Relaxed structures: Ga2Al4NAs5

In Ga2Al4NAs5, every Ga atom was replaced by B or In. Each began in the structure of Ga2Al4NAs5, and the atoms and the lattice relaxed within its symmetry.

In2Al4NAs5 (P3m1), held on the lattice of Ga2Al4NAs5, relaxed in PBEsol (VASP):
{"group": "P3m1", "cell": {"a": 3.894, "c": 19.057}, "sites": [["Al", "1a", 0, 0, 0.1553], ["Al", "1a", 0, 0, 0.8553], ["Al", "1c", "2/3", "1/3", 0.3241], ["Al", "1c", "2/3", "1/3", 0.6831], ["As", "1a", 0, 0, 0.2818], ["As", "1a", 0, 0, 0.6407], ["As", "1c", "2/3", "1/3", 0.1135], ["As", "1c", "2/3", "1/3", 0.4494], ["As", "1c", "2/3", "1/3", 0.8089], ["In", "1a", 0, 0, 0.5071], ["In", "1c", "2/3", "1/3", 0.9785], ["N", "1a", 0, 0, 0.9524]]}
